Relaxed structures: CoPd3Ni4

Films of CoPd3Ni4 with (100) faces were cut to different thicknesses. Each has the bulk's composition, and bare surfaces. Indices refer to the conventional cell of the ordered crystal (I4/mmm). On the tetragonal axes of the simpler crystal in which Co and Pd aren't told apart, (100) is of the type {110}. The in-plane lattice was held at the bulk's, and all atoms relaxed.

CoPd3Ni4 (I4/mmm), spin-polarized, relaxed in r2SCAN:
{"group": "I4/mmm", "cell": {"a": 3.743, "c": 14.148}, "sites": [["Co", "2a", 0, 0, 0], ["Ni", "8g", 0, 0.5, 0.1202], ["Pd", "2b", 0, 0, 0.5], ["Pd", "4e", 0, 0, 0.2507]]}

The (100) surface of CoPd3Ni4 (I4/mmm), 3.7 Å film, spin-polarized, relaxed in r2SCAN:
16
Lattice="14.1488 0 0 0 3.7431 0 0 0 14.8427" pbc="T T F"
Pd 0 1.872 6.075
Ni 1.849 0 6.43
Ni 12.3 0 6.43
Pd 3.646 1.872 6.426
Pd 10.503 1.872 6.426
Ni 5.466 0 6.889
Ni 8.683 0 6.889
Co 7.074 1.872 6.971
Co 0 0 7.872
Ni 1.608 1.872 7.953
Ni 12.541 1.872 7.953
Pd 3.429 0 8.417
Pd 10.72 0 8.417
Ni 5.226 1.872 8.412
Ni 8.923 1.872 8.412
Pd 7.074 0 8.767

The (100) surface of CoPd3Ni4 (I4/mmm), 3.7 Å film, spin-polarized, relaxed in PBEsol:
16
Lattice="14.2487 0 0 0 3.6868 0 0 0 14.8427" pbc="T T F"
Pd 0 1.843 6.059
Ni 1.863 0 6.415
Ni 12.385 0 6.415
Pd 3.697 1.843 6.451
Pd 10.552 1.843 6.451
Ni 5.507 0 6.905
Ni 8.742 0 6.905
Co 7.124 1.843 7.046
Co 0 0 7.796
Ni 1.617 1.843 7.938
Ni 12.631 1.843 7.938
Pd 3.427 0 8.392
Pd 10.821 0 8.392
Ni 5.261 1.843 8.428
Ni 8.988 1.843 8.428
Pd 7.124 0 8.784

The (100) surface of CoPd3Ni4 (I4/mmm), 5.5 Å film, spin-polarized, relaxed in r2SCAN:
24
Lattice="14.1488 0 0 0 3.7431 0 0 0 16.6855" pbc="T T F"
Pd 3.535 1.872 6.391
Pd 10.614 1.872 6.391
Ni 5.414 0 6.515
Ni 8.734 0 6.515
Pd 0 1.872 6.499
Co 7.074 1.872 6.566
Ni 1.747 0 6.705
Ni 12.402 0 6.705
Co 0 0 8.343
Pd 3.647 0 8.343
Pd 7.074 0 8.343
Pd 10.502 0 8.343
Ni 1.769 1.872 8.343
Ni 5.346 1.872 8.343
Ni 8.802 1.872 8.343
Ni 12.379 1.872 8.343
Ni 1.747 0 9.98
Ni 12.402 0 9.98
Co 7.074 1.872 10.12
Ni 5.414 0 10.17
Ni 8.734 0 10.17
Pd 0 1.872 10.186
Pd 3.535 1.872 10.295
Pd 10.614 1.872 10.295

The (100) surface of CoPd3Ni4 (I4/mmm), 5.5 Å film, spin-polarized, relaxed in PBEsol:
24
Lattice="14.2487 0 0 0 3.6868 0 0 0 16.6855" pbc="T T F"
Pd 3.593 1.843 6.414
Pd 10.656 1.843 6.414
Ni 5.461 0 6.548
Ni 8.788 0 6.548
Pd 0 1.843 6.547
Co 7.124 1.843 6.599
Ni 1.76 0 6.701
Ni 12.489 0 6.701
Co 0 0 8.343
Pd 3.646 0 8.343
Pd 7.124 0 8.343
Pd 10.603 0 8.343
Ni 1.792 1.843 8.343
Ni 5.397 1.843 8.343
Ni 8.852 1.843 8.343
Ni 12.457 1.843 8.343
Ni 1.76 0 9.984
Ni 12.489 0 9.984
Ni 5.461 0 10.137
Ni 8.788 0 10.137
Pd 0 1.843 10.138
Co 7.124 1.843 10.086
Pd 3.593 1.843 10.271
Pd 10.656 1.843 10.271

The (100) surface of CoPd3Ni4 (I4/mmm), 7.4 Å film, spin-polarized, relaxed in r2SCAN:
32
Lattice="14.1488 0 0 0 3.7431 0 0 0 18.5282" pbc="T T F"
Pd 0 1.872 6.291
Pd 3.762 1.872 6.375
Pd 10.387 1.872 6.375
Ni 1.826 0 6.559
Ni 5.614 0 6.638
Ni 8.534 0 6.638
Ni 12.323 0 6.559
Co 7.074 1.872 6.768
Co 0 0 8.085
Ni 1.807 1.872 8.117
Ni 12.342 1.872 8.117
Pd 3.65 0 8.297
Pd 10.499 0 8.297
Ni 5.381 1.872 8.503
Ni 8.768 1.872 8.503
Pd 7.074 0 8.648
Pd 0 1.872 9.88
Ni 1.694 0 10.025
Ni 12.455 0 10.025
Pd 3.424 1.872 10.232
Pd 10.724 1.872 10.232
Ni 5.268 0 10.412
Ni 8.881 0 10.412
Co 7.074 1.872 10.443
Co 0 0 11.76
Ni 1.46 1.872 11.89
Ni 12.689 1.872 11.89
Ni 5.248 1.872 11.969
Ni 8.901 1.872 11.969
Pd 3.313 0 12.153
Pd 7.074 0 12.237
Pd 10.836 0 12.153

The (100) surface of CoPd3Ni4 (I4/mmm), 7.4 Å film, spin-polarized, relaxed in PBEsol:
32
Lattice="14.2487 0 0 0 3.6868 0 0 0 18.5282" pbc="T T F"
Pd 0 1.843 6.398
Pd 3.711 1.843 6.398
Pd 10.537 1.843 6.398
Ni 1.808 0 6.601
Ni 12.44 0 6.601
Ni 5.576 0 6.666
Ni 8.673 0 6.666
Co 7.124 1.843 6.765
Co 0 0 8.146
Ni 1.799 1.843 8.196
Ni 12.45 1.843 8.196
Pd 3.64 0 8.311
Pd 10.608 0 8.311
Ni 5.406 1.843 8.457
Ni 8.843 1.843 8.457
Pd 7.124 0 8.586
Pd 0 1.843 9.943
Ni 1.719 0 10.071
Ni 12.53 0 10.071
Pd 3.484 1.843 10.217
Pd 10.765 1.843 10.217
Ni 5.326 0 10.332
Ni 8.923 0 10.332
Co 7.124 1.843 10.383
Co 0 0 11.763
Ni 1.548 1.843 11.862
Ni 5.316 1.843 11.927
Ni 8.933 1.843 11.927
Ni 12.701 1.843 11.862
Pd 3.413 0 12.131
Pd 7.124 0 12.13
Pd 10.836 0 12.131

The (100) surface of CoPd3Ni4 (I4/mmm), 9.2 Å film, spin-polarized, relaxed in r2SCAN:
40
Lattice="14.1488 0 0 0 3.7431 0 0 0 20.3709" pbc="T T F"
Pd 0 1.872 6.425
Pd 3.527 1.872 6.356
Pd 10.622 1.872 6.356
Ni 5.407 0 6.528
Ni 8.742 0 6.528
Ni 1.72 0 6.641
Ni 12.429 0 6.641
Co 7.074 1.872 6.555
Co 0 0 8.302
Pd 3.571 0 8.29
Pd 7.074 0 8.345
Pd 10.578 0 8.29
Ni 1.723 1.872 8.285
Ni 5.348 1.872 8.32
Ni 8.801 1.872 8.32
Ni 12.426 1.872 8.285
Ni 1.711 0 10.185
Ni 5.35 0 10.185
Ni 8.799 0 10.185
Ni 12.438 0 10.185
Pd 0 1.872 10.185
Pd 3.506 1.872 10.185
Co 7.074 1.872 10.185
Pd 10.643 1.872 10.185
Pd 7.074 0 12.026
Co 0 0 12.069
Pd 3.571 0 12.081
Pd 10.578 0 12.081
Ni 1.723 1.872 12.086
Ni 5.348 1.872 12.051
Ni 8.801 1.872 12.051
Ni 12.426 1.872 12.086
Ni 1.72 0 13.73
Ni 12.429 0 13.73
Ni 5.407 0 13.843
Ni 8.742 0 13.843
Co 7.074 1.872 13.816
Pd 0 1.872 13.946
Pd 3.527 1.872 14.015
Pd 10.622 1.872 14.015

The (100) surface of CoPd3Ni4 (I4/mmm), 9.2 Å film, spin-polarized, relaxed in PBEsol:
40
Lattice="14.2487 0 0 0 3.6868 0 0 0 20.3709" pbc="T T F"
Pd 3.579 1.843 6.39
Pd 10.669 1.843 6.39
Pd 0 1.843 6.507
Ni 5.475 0 6.587
Ni 8.774 0 6.587
Co 7.124 1.843 6.636
Ni 1.735 0 6.674
Ni 12.513 0 6.674
Co 0 0 8.319
Pd 3.593 0 8.304
Pd 10.655 0 8.304
Ni 1.742 1.843 8.322
Ni 5.389 1.843 8.33
Ni 8.859 1.843 8.33
Ni 12.507 1.843 8.322
Pd 7.124 0 8.409
Ni 1.727 0 10.185
Ni 5.37 0 10.185
Ni 8.879 0 10.185
Ni 12.522 0 10.185
Pd 0 1.843 10.185
Pd 3.541 1.843 10.185
Co 7.124 1.843 10.185
Pd 10.708 1.843 10.185
Pd 7.124 0 11.962
Ni 1.742 1.843 12.049
Ni 5.389 1.843 12.041
Ni 8.859 1.843 12.041
Ni 12.507 1.843 12.049
Co 0 0 12.052
Pd 3.593 0 12.067
Pd 10.655 0 12.067
Ni 1.735 0 13.697
Ni 12.513 0 13.697
Co 7.124 1.843 13.734
Ni 5.475 0 13.784
Ni 8.774 0 13.784
Pd 0 1.843 13.864
Pd 3.579 1.843 13.98
Pd 10.669 1.843 13.98
